Orthorhombic Hf2Zr4Sn2Ge from first principles

This crystal was built from Hf6Sn2Ge (P-62m) by replacing 66.7% of the Hf by Zr in an ordered pattern.

VASP relaxed the cell in r2SCAN, with PBE PAW potentials (Ge_d, Zr_sv, Sn_d, Hf_pv), a 500 eV cutoff, Gaussian smearing of 0.1 eV. A copy was also relaxed with PBEsol (VASP) and the machine-learned potential SevenNet-0.

Computing times, on virtual CPUs of a shared Intel Xeon server
Method | k-points | One run
r2SCAN (VASP) | 5×5×8 | not given
r2SCAN (GPAW) | 5×5×8 | 4.6 min on 8 CPUs
PBEsol (VASP) | 5×5×8 | not given
SevenNet-0 | n/a | under 1 s on 1 CPU
One run is the wall time to compute the 9-atom cell from scratch, at fixed geometry with those k-points, plus any analysis of its bands, orbitals and charges, which differs between methods.

The density of states is a broadened average over interpolated bands, and can be 20% or more from the value at the Fermi level itself.

The crystal is orthorhombic (Amm2). Its primitive cell in fractional coordinates:
a, b, c = 7.66, 7.646, 3.855 Å; α, β, γ = 90°, 90°, 120.06°
Ge 0.9985 0 0.5
Sn 0.3333 0.6655 0
Sn 0.6678 0.3345 0
Zr 0.2462 0 0
Zr 0.606 0 0.5
Zr 0.3961 0.396 0.5
Zr 0.0001 0.604 0.5
Hf 0.753 0.7539 0
Hf 0.9991 0.2461 0

Property | Method and value
Formation energy (eV/atom) | r2SCAN gives −0.651, PBEsol gives −0.643, SevenNet-0 gives −0.558
Volume per atom (Å³) | r2SCAN gives 21.71, PBEsol gives 21.15, SevenNet-0 gives 22.15
Bulk modulus (GPa) | SevenNet-0 gives 104
Density of states within 0.4 eV of E_F (states/eV per atom) | r2SCAN gives 0.48, PBEsol gives 0.57

It has no band gap in r2SCAN, and the states at the Fermi level are mainly Zr d and Hf d. TM in the program VASP has no result, as its relaxation didn't settle in 14 steps.

At 0 K, SevenNet-0 finds no imaginary vibration in a supercell of 18 atoms. Its r2SCAN energy of mixing from Hf6Sn2Ge and Zr6Sn2Ge in the P-62m structure is −28 meV/atom.